Relaxed structures: InAl4P5

Films of InAl4P5 with (11-20) faces were cut to different thicknesses. Each has the bulk's composition, and bare surfaces. Indices refer to the conventional cell of the ordered crystal (R3m). On the cubic axes of the simpler crystal in which Al and In aren't told apart, (11-20) is of the type {110}. The in-plane lattice was held at the bulk's, and all atoms relaxed.

The (11-20) surface of InAl4P5 (R3m), 3.9 Å film, relaxed in PBEsol (VASP):
20
Lattice="16.1966 0 0 -0.9508 6.7303 0 0 0 14.9622" pbc="T T F"
P 4.117 1.57 6.123
P 0.055 5.477 6.327
P 10.62 0.184 6.359
P 13.448 2.834 6.36
P 6.845 4.257 6.351
Al 6.1 2.204 7.177
In 2.289 6.218 7.202
Al 12.663 0.834 7.26
Al 15.491 3.482 7.266
Al 8.888 4.909 7.252
Al 15.966 0.117 7.696
Al 9.364 1.544 7.711
Al 12.187 4.199 7.703
In 2.765 2.852 7.76
Al 5.624 5.57 7.785
P 7.32 0.892 8.611
P 0.53 2.112 8.635
P 10.145 3.549 8.603
P 12.973 6.199 8.602
P 3.642 4.935 8.839

The (11-20) surface of InAl4P5 (R3m), 5.9 Å film, relaxed in PBEsol (VASP):
30
Lattice="16.1966 0 0 -0.9508 6.7303 0 0 0 16.9243" pbc="T T F"
P 3.956 1.784 6.126
P 6.735 4.396 6.347
P -0.161 5.663 6.332
P 10.463 0.342 6.358
P 13.291 2.989 6.358
In 2.265 6.202 6.712
Al 12.667 0.817 6.918
Al 6.125 2.205 6.867
Al 15.493 3.476 6.918
Al 8.93 4.887 6.913
P 7.294 0.894 8.462
Al 9.678 1.197 8.462
P 0.52 2.151 8.462
In 3.081 2.517 8.462
P 10.137 3.561 8.462
Al 12.512 3.849 8.462
P 3.62 4.975 8.462
Al 5.982 5.238 8.462
P 12.932 6.223 8.462
Al -0.884 6.506 8.462
Al 12.667 0.817 10.006
Al 15.493 3.476 10.007
Al 8.93 4.887 10.011
Al 6.125 2.205 10.057
In 2.265 6.202 10.212
P 10.463 0.342 10.567
P 13.291 2.989 10.566
P 6.735 4.396 10.577
P -0.161 5.663 10.592
P 3.956 1.784 10.798

The (11-20) surface of InAl4P5 (R3m), 7.8 Å film, relaxed in PBEsol (VASP):
40
Lattice="16.1966 0 0 -0.9508 6.7303 0 0 0 18.8865" pbc="T T F"
P 3.98 1.771 6.033
P -0.167 5.663 6.324
P 10.483 0.333 6.365
P 13.267 2.996 6.366
P 6.736 4.398 6.356
In 2.23 6.261 6.801
Al 6.078 2.24 6.955
Al 15.425 3.529 7.043
Al 8.887 4.932 7.05
Al 12.636 0.864 7.063
In 2.982 2.595 8.234
Al 9.623 1.259 8.355
Al 12.443 3.919 8.372
Al 5.903 5.309 8.362
Al -0.919 6.579 8.364
P 7.263 0.938 8.507
P 0.469 2.201 8.513
P 10.087 3.602 8.543
P 3.563 5.017 8.504
P 12.917 6.262 8.535
P 10.563 0.236 10.343
P 4.039 1.652 10.382
P 13.392 2.897 10.352
P 6.787 4.303 10.38
P -0.007 5.566 10.374
Al 12.918 0.554 10.515
Al 6.378 1.944 10.524
Al -0.443 3.214 10.522
Al 9.147 4.624 10.532
In 2.507 5.96 10.652
Al 15.9 0.163 11.843
Al 9.362 1.567 11.837
Al 12.16 4.229 11.824
Al 5.602 5.606 11.931
In 2.705 2.896 12.085
P 7.212 1.033 12.531
P 10.007 3.699 12.522
P 12.791 6.361 12.52
P 0.308 2.298 12.562
P 3.505 5.136 12.854
